Relaxed structures: PtNiSi2

A uniaxial stress strained PtNiSi2 along [010]. Positive strain is tensile. Indices refer to the conventional cell of the ordered crystal (Pmn21). The atoms and the rest of the lattice relaxed, so that the only stress is the imposed one.

PtNiSi2 (Pmn21), +0.75% uniaxial strain along [010], relaxed in PBE (VASP):
{"group": "Pmn2_1", "cell": {"a": 3.506, "b": 5.444, "c": 5.83}, "sites": [["Ni", "2a", 0, 0.7516, 0.8057], ["Pt", "2a", 0, 0.2559, 0.6861], ["Si", "2a", 0, 0.4235, 0.0866], ["Si", "2a", 0, 0.9266, 0.4215]]}

PtNiSi2 (Pmn21), +1.5% uniaxial strain along [010], relaxed in PBE (VASP):
{"group": "Pmn2_1", "cell": {"a": 3.492, "b": 5.485, "c": 5.823}, "sites": [["Ni", "2a", 0, 0.751, 0.8056], ["Pt", "2a", 0, 0.2556, 0.6857], ["Si", "2a", 0, 0.4239, 0.086], ["Si", "2a", 0, 0.9262, 0.4227]]}

PtNiSi2 (Pmn21), +2.25% uniaxial strain along [010], relaxed in PBE (VASP):
{"group": "Pmn2_1", "cell": {"a": 3.476, "b": 5.525, "c": 5.819}, "sites": [["Ni", "2a", 0, 0.7504, 0.8054], ["Pt", "2a", 0, 0.2553, 0.6853], ["Si", "2a", 0, 0.4242, 0.0853], ["Si", "2a", 0, 0.9258, 0.424]]}

PtNiSi2 (Pmn21), +2.25% uniaxial strain along [010], other dimensions held, relaxed in PBE (VASP):
{"group": "Pmn2_1", "cell": {"a": 3.519, "b": 5.525, "c": 5.84}, "sites": [["Ni", "2a", 0, 0.7492, 0.8048], ["Pt", "2a", 0, 0.2539, 0.6864], ["Si", "2a", 0, 0.4257, 0.0862], ["Si", "2a", 0, 0.9262, 0.4226]]}
